Relaxed structures: GeSi2O6

Biaxial strain was applied to GeSi2O6 in the (001) plane. Positive strain is tensile. Indices refer to the conventional cell of the ordered crystal (C222). On the hexagonal axes of the simpler crystal in which Si and Ge aren't told apart, (001) is of the type {0001}. The atoms and the rest of the lattice relaxed, so that the only stress is the imposed one.

GeSi2O6 (C222), -1% biaxial strain in the (001) plane, relaxed in LDA (VASP):
{"group": "C222", "cell": {"a": 5.06, "b": 8.895, "c": 5.716}, "sites": [["Ge", "2c", 0, 0.5, 0.5], ["O", "4g", 0, 0.2164, 0], ["O", "8l", 0.2087, 0.3963, 0.3263], ["Si", "4k", 0.25, 0.25, 0.1643]]}

GeSi2O6 (C222), -0.5% biaxial strain in the (001) plane, relaxed in LDA (VASP):
{"group": "C222", "cell": {"a": 5.085, "b": 8.94, "c": 5.681}, "sites": [["Ge", "2c", 0, 0.5, 0.5], ["O", "4g", 0, 0.2169, 0], ["O", "8l", 0.2079, 0.3959, 0.3266], ["Si", "4k", 0.25, 0.25, 0.1643]]}

GeSi2O6 (C222), +0.5% biaxial strain in the (001) plane, relaxed in LDA (VASP):
{"group": "C222", "cell": {"a": 5.136, "b": 9.03, "c": 5.611}, "sites": [["Ge", "2c", 0, 0.5, 0.5], ["O", "4g", 0, 0.2177, 0], ["O", "8l", 0.2065, 0.3951, 0.3272], ["Si", "4k", 0.25, 0.25, 0.1643]]}

GeSi2O6 (C222), +1% biaxial strain in the (001) plane, relaxed in LDA (VASP):
{"group": "C222", "cell": {"a": 5.162, "b": 9.075, "c": 5.575}, "sites": [["Ge", "2c", 0, 0.5, 0.5], ["O", "4g", 0, 0.2181, 0], ["O", "8l", 0.2058, 0.3947, 0.3275], ["Si", "4k", 0.25, 0.25, 0.1644]]}

GeSi2O6 (C222), +1% biaxial strain in the (001) plane, other dimensions held, relaxed in LDA (VASP):
{"group": "C222", "cell": {"a": 5.162, "b": 9.075, "c": 5.646}, "sites": [["Ge", "2c", 0, 0.5, 0.5], ["O", "4g", 0, 0.2182, 0], ["O", "8l", 0.2035, 0.3942, 0.3268], ["Si", "4k", 0.25, 0.25, 0.1638]]}
